Relaxed structures: BaRu2O8

Films of BaRu2O8 with (110) faces were cut to different thicknesses. Each has the bulk's composition, and bare surfaces. Indices refer to the conventional cell of the ordered crystal (C2/m). The in-plane lattice was held at the bulk's, and all atoms relaxed.

BaRu2O8 (C2/m), spin-polarized, relaxed in PBEsol:
{"group": "C2/m", "cell": {"a": 10.782, "b": 5.303, "c": 6.669, "beta": 111.0}, "sites": [["Ba", "2a", 0, 0, 0], ["O", "4i", 0.1179, 0.5, 0.1804], ["O", "4i", 0.1625, 0, 0.4172], ["O", "8j", 0.1435, 0.251, 0.7843], ["Ru", "4i", 0.2112, 0, 0.6949]]}

The (110) surface of BaRu2O8 (C2/m), 4.7 Å film, spin-polarized, relaxed in r2SCAN:
11
Lattice="6.7451 -0.0196 0 -1.9703 5.6842 0 0 0 16.7013" pbc="T T F"
O -0.12 2.331 6.464
O -1.164 5.37 6.749
Ru 0.88 1.274 7.394
O 2.488 1.884 7.542
O 2.707 5.111 7.757
Ba 4.782 3.197 8.351
O 0.112 1.303 8.944
O 0.331 4.53 9.159
Ru 1.939 5.14 9.307
O 3.983 1.044 9.953
O 2.939 4.082 10.237

The (110) surface of BaRu2O8 (C2/m), 4.7 Å film, spin-polarized, relaxed in PBEsol:
11
Lattice="6.6692 -0.0005 0 -1.9321 5.6888 0 0 0 16.7013" pbc="T T F"
O -0.159 2.34 6.459
O -1.113 5.37 6.829
Ru 0.866 1.305 7.394
O 2.479 1.92 7.476
O 2.697 5.046 7.752
Ba 4.737 3.216 8.351
O 0.108 1.387 8.95
O 0.326 4.513 9.225
Ru 1.94 5.128 9.308
O 3.919 1.063 9.873
O 2.965 4.093 10.242

The (110) surface of BaRu2O8 (C2/m), 9.4 Å film, spin-polarized, relaxed in r2SCAN:
22
Lattice="6.7451 -0.0196 0 -1.9703 5.6842 0 0 0 21.3926" pbc="T T F"
O -0.06 2.338 6.415
O -1.224 5.36 6.718
Ru 0.919 1.258 7.337
O 2.526 1.868 7.469
O 2.746 5.208 7.802
Ba 4.817 3.114 8.461
O 0.165 1.354 8.887
O 0.221 4.695 9.12
Ru 1.899 5.088 9.297
O 4.008 0.925 10.129
O 2.758 3.843 10.121
O 0.069 0.103 11.272
O 5.564 3.002 11.264
Ru -1.043 4.542 12.095
O 0.635 4.935 12.273
O 2.661 2.592 12.506
Ba 4.754 0.812 12.931
O 4.855 4.403 13.591
O 0.301 2.078 13.924
Ru 1.907 2.688 14.055
O 2.08 4.271 14.675
O 2.886 1.608 14.978

The (110) surface of BaRu2O8 (C2/m), 9.4 Å film, spin-polarized, relaxed in PBEsol:
22
Lattice="6.6692 -0.0005 0 -1.9321 5.6888 0 0 0 21.3926" pbc="T T F"
O -0.094 2.361 6.425
O -1.181 5.367 6.777
Ru 0.87 1.284 7.363
O 2.508 1.827 7.486
O 2.726 5.125 7.797
Ba 4.734 3.156 8.483
O 0.108 1.395 8.907
O 0.223 4.628 9.126
Ru 1.882 5.096 9.306
O 3.976 0.947 10.095
O 2.766 3.892 10.179
O 0.04 0.069 11.214
O 5.499 3.014 11.298
Ru -1.008 4.554 12.086
O 0.651 5.022 12.266
O 2.698 2.566 12.486
Ba 4.741 0.804 12.91
O 4.817 4.524 13.596
O 0.298 2.134 13.906
Ru 1.935 2.677 14.03
O 2.055 4.283 14.615
O 2.899 1.6 14.968

The (110) surface of BaRu2O8 (C2/m), 14.1 Å film, spin-polarized, relaxed in r2SCAN:
33
Lattice="6.7451 -0.0196 0 -1.9703 5.6842 0 0 0 26.084" pbc="T T F"
O -0.08 2.33 6.391
O -1.211 5.367 6.726
Ru 0.914 1.276 7.325
O 2.524 1.88 7.443
O 2.755 5.233 7.817
Ba 4.808 3.123 8.46
O 0.178 1.392 8.88
O 0.225 4.683 9.123
Ru 1.897 5.095 9.306
O 3.998 0.924 10.14
O 2.741 3.83 10.114
O 0.088 0.064 11.193
O 5.551 2.989 11.258
Ru -1.027 4.535 12.062
O 0.65 4.927 12.258
O 2.736 2.644 12.525
Ba 4.789 0.729 13.042
O 4.872 4.499 13.559
O 0.213 2.235 13.826
Ru 1.89 2.627 14.022
O 2.058 4.154 14.826
O 2.746 1.414 14.891
O 5.581 0.534 15.944
O 4.867 3.313 15.97
Ru 5.711 2.048 16.778
O 0.638 2.48 16.961
O 2.656 0.087 17.204
Ba 2.8 4.02 17.624
O 4.853 1.91 18.267
O -1.66 5.282 18.641
Ru 1.92 0.202 18.759
O 2.074 1.795 19.358
O 0.943 4.832 19.693

The (110) surface of BaRu2O8 (C2/m), 14.1 Å film, spin-polarized, relaxed in PBEsol:
33
Lattice="6.6692 -0.0005 0 -1.9321 5.6888 0 0 0 26.084" pbc="T T F"
O -0.092 2.347 6.417
O -1.17 5.354 6.784
Ru 0.876 1.276 7.359
O 2.512 1.824 7.481
O 2.727 5.131 7.799
Ba 4.74 3.145 8.474
O 0.114 1.391 8.903
O 0.235 4.612 9.131
Ru 1.89 5.09 9.312
O 3.971 0.936 10.103
O 2.779 3.884 10.174
O 0.068 0.076 11.196
O 5.475 3.019 11.27
Ru -1.008 4.547 12.067
O 0.659 4.972 12.285
O 2.742 2.632 12.522
Ba 4.738 0.744 13.042
O 4.801 4.545 13.562
O 0.215 2.206 13.799
Ru 1.882 2.631 14.017
O 2.068 4.159 14.813
O 2.738 1.413 14.888
O 4.764 3.293 15.91
O 5.504 0.553 15.981
Ru 5.653 2.087 16.772
O 0.639 2.565 16.953
O 2.692 0.098 17.181
Ba 2.804 4.032 17.61
O 4.816 2.046 18.285
O -1.638 5.354 18.603
Ru 1.93 0.213 18.725
O 2.044 1.824 19.3
O 0.966 4.831 19.667
